Relaxed structures: YAl4Sn

One point defect at a time was put into YAl4Sn: Sn vacancy; Y-on-Sn antisite. The perfect cell has 48 atoms. Its lattice was held, and the atoms relaxed.

YAl4Sn (F-43m), relaxed in r2SCAN:
{"group": "F-43m", "cell": {"a": 7.811}, "sites": [["Al", "16e", 0.1248, 0.1248, 0.3752], ["Sn", "4d", 0.25, 0.25, 0.75], ["Y", "4a", 0, 0, 0]]}

YAl4Sn (F-43m), relaxed in PBEsol:
{"group": "F-43m", "cell": {"a": 7.787}, "sites": [["Al", "16e", 0.1249, 0.1249, 0.3751], ["Sn", "4d", 0.25, 0.25, 0.75], ["Y", "4a", 0, 0, 0]]}

YAl4Sn (F-43m), relaxed in r2SCAN+SOC:
{"group": "F-43m", "cell": {"a": 7.81}, "sites": [["Al", "16e", 0.1248, 0.1248, 0.3752], ["Sn", "4d", 0.25, 0.25, 0.75], ["Y", "4a", 0, 0, 0]]}

A neutral Sn vacancy in YAl4Sn (F-43m), 48-atom cell, relaxed in r2SCAN:
{"group": "F-43m", "cell": {"a": 15.622}, "sites": [["Al", "16e", 0.0626, 0.0626, 0.4374], ["Al", "16e", 0.0628, 0.0628, 0.9372], ["Al", "48h", 0.0623, 0.1877, 0.8123], ["Al", "48h", 0.0634, 0.1878, 0.3122], ["Sn", "4c", 0.25, 0.25, 0.25], ["Sn", "24f", 0, 0, 0.2525], ["Y", "16e", 0.1245, 0.1245, 0.1245], ["Y", "16e", 0.1271, 0.1271, 0.6271]]}

A neutral Sn vacancy in YAl4Sn (F-43m), 48-atom cell, relaxed in PBEsol:
{"group": "F-43m", "cell": {"a": 15.573}, "sites": [["Al", "16e", 0.0626, 0.0626, 0.4374], ["Al", "16e", 0.0628, 0.0628, 0.9372], ["Al", "48h", 0.0624, 0.1878, 0.8123], ["Al", "48h", 0.0633, 0.1878, 0.3122], ["Sn", "4c", 0.25, 0.25, 0.25], ["Sn", "24f", 0, 0, 0.2522], ["Y", "16e", 0.1245, 0.1245, 0.1245], ["Y", "16e", 0.1272, 0.1272, 0.6272]]}

A neutral Sn vacancy in YAl4Sn (F-43m), 48-atom cell, relaxed in r2SCAN+SOC:
{"group": "F-43m", "cell": {"a": 15.62}, "sites": [["Al", "16e", 0.0626, 0.0626, 0.4374], ["Al", "16e", 0.0628, 0.0628, 0.9372], ["Al", "48h", 0.0623, 0.1877, 0.8123], ["Al", "48h", 0.0634, 0.1878, 0.3122], ["Sn", "4c", 0.25, 0.25, 0.25], ["Sn", "24f", 0, 0, 0.2526], ["Y", "16e", 0.1245, 0.1245, 0.1245], ["Y", "16e", 0.127, 0.127, 0.627]]}

A neutral Y-on-Sn antisite in YAl4Sn (F-43m), 48-atom cell, relaxed in r2SCAN:
{"group": "F-43m", "cell": {"a": 15.622}, "sites": [["Al", "16e", 0.0629, 0.0629, 0.4371], ["Al", "16e", 0.0631, 0.0631, 0.9369], ["Al", "48h", 0.0632, 0.1884, 0.8116], ["Al", "48h", 0.0641, 0.1877, 0.3123], ["Sn", "4c", 0.25, 0.25, 0.25], ["Sn", "24f", 0, 0, 0.2525], ["Y", "4d", 0.25, 0.25, 0.75], ["Y", "16e", 0.122, 0.122, 0.622], ["Y", "16e", 0.124, 0.124, 0.124]]}

A neutral Y-on-Sn antisite in YAl4Sn (F-43m), 48-atom cell, relaxed in PBEsol:
{"group": "F-43m", "cell": {"a": 15.573}, "sites": [["Al", "16e", 0.0629, 0.0629, 0.4371], ["Al", "16e", 0.0631, 0.0631, 0.9369], ["Al", "48h", 0.0633, 0.1884, 0.8116], ["Al", "48h", 0.064, 0.1877, 0.3123], ["Sn", "4c", 0.25, 0.25, 0.25], ["Sn", "24f", 0, 0, 0.2518], ["Y", "4d", 0.25, 0.25, 0.75], ["Y", "16e", 0.122, 0.122, 0.622], ["Y", "16e", 0.124, 0.124, 0.124]]}

A neutral Y-on-Sn antisite in YAl4Sn (F-43m), 48-atom cell, relaxed in r2SCAN+SOC:
{"group": "F-43m", "cell": {"a": 15.62}, "sites": [["Al", "16e", 0.0629, 0.0629, 0.4371], ["Al", "16e", 0.0631, 0.0631, 0.9369], ["Al", "48h", 0.0632, 0.1884, 0.8116], ["Al", "48h", 0.0641, 0.1877, 0.3123], ["Sn", "4c", 0.25, 0.25, 0.25], ["Sn", "24f", 0, 0, 0.2525], ["Y", "4d", 0.25, 0.25, 0.75], ["Y", "16e", 0.122, 0.122, 0.622], ["Y", "16e", 0.124, 0.124, 0.124]]}
